Crystal record: HfZrN2 (P4/nmm)

This crystal was derived from HfN (Fm-3m) by making a 2 + 2 superlattice of Hf and Zr (001) planes.

Method
VASP relaxed the cell in PBE, with PBE PAW potentials (N, Zr_sv, Hf_pv), a 520 eV cutoff, Gaussian smearing of 0.1 eV. A copy was also relaxed with the machine-learned potential SevenNet-l3i5.

Computing times, on virtual CPUs of a shared server
Method | k-points | One run
PBE (VASP) | 13×13×5 | 3.2 min on 1 CPU
SevenNet-l3i5 | n/a | under 1 s on 1 CPU
One run is the wall time to compute the 8-atom cell from scratch, at fixed geometry with those k-points, plus any analysis of its bands, orbitals and charges, which differs between methods.

The density of states is a broadened average over interpolated bands, and can be 20% or more from the value at the Fermi level itself.

Structure
The crystal is tetragonal (P4/nmm). Its primitive cell in POSCAR format:
HfZrN2
1.0
3.2304 0 0
0 3.2304 0
0 0 9.1229
N Zr Hf
4 2 2
Direct
0.5 0.5 0.9962
0.5 0.5 0.5034
0 0 0.2538
0 0 0.7466
0 0 0.0018
0.5 0.5 0.2482
0 0 0.4984
0.5 0.5 0.7516

Stability
At 0 K, SevenNet-l3i5 finds no imaginary vibration in a supercell of 32 atoms.

Properties
Method | Formation energy (eV/atom) | Volume per atom (Å³) | Bulk modulus (GPa) | Density of states within 0.4 eV of E_F (states/eV per atom)
PBE | −1.760 | 11.90 | n/a | 0.31
SevenNet-l3i5 | −1.757 | 11.97 | 252 | n/a

It has no band gap in PBE, and the states at the Fermi level are mainly Zr d and Hf d.